Crystal record: SnSiS2Se2 (C2/m)

This crystal was modelled from SnGeS2Se2 (C2/m; itself made from SnSe2 by substitution) by replacing Ge by Si.

How was it computed?
The geometry is from r2SCAN+D3(BJ) (VASP, 450 eV cutoff) under symmetry constraints. Single-point runs followed with the hybrid HSE06+D3(BJ) (VASP) and MS-PBEl (VASP). Values from rev-vdW-DF2 (VASP) follow a separate relaxation.

Computing times, on virtual CPUs of a shared Intel Xeon server
Method | k-points | One run
r2SCAN+D3(BJ) (VASP) | 12×7×7 | not given
r2SCAN+D3(BJ) (GPAW) | 12×7×7 | 6.5 min on 8 CPUs
rev-vdW-DF2 (VASP) | 12×7×7 | not given
MS-PBEl (VASP) | 12×7×7 | not given
HSE06+D3(BJ) (VASP) | 7×4×4 | not given
One run is the wall time to compute the 6-atom cell from scratch, at fixed geometry with those k-points, plus any analysis of its bands, orbitals and charges, which differs between methods.

The formation energy's elemental references include the S8 molecule. MS-PBEl is a meta-GGA “made simple”, meant for molecules on metals. MS-PBEl typically makes a semiconductor's gap 0.7 eV too narrow. The density of states is a broadened average over interpolated bands, and can be 20% or more from the value at the Fermi level itself.

Where are the atoms?
{"space_group": "C2/m (No. 12)", "abc_angstrom": [13.604, 3.539, 6.218], "angles": [90, 114.75, 90], "sites": [["S", "4i", 0.1076, 0, 0.7464], ["Si", "2d", 0, 0.5, 0.5], ["Se", "4i", 0.6258, 0, 0.307], ["Sn", "2a", 0, 0, 0]]}

What does the calculation predict?
Property | Method and value
Band gap (eV) | r2SCAN+D3(BJ) gives 0.14, HSE06+D3(BJ) gives 0.51, rev-vdW-DF2 gives 0.00, MS-PBEl gives 0.05
Formation energy (eV/atom) | r2SCAN+D3(BJ) gives −0.453, rev-vdW-DF2 gives −0.392
Volume per atom (Å³) | r2SCAN+D3(BJ) gives 22.66, rev-vdW-DF2 gives 22.79
Density of states at E_F (states/eV per atom) | rev-vdW-DF2 gives 0.11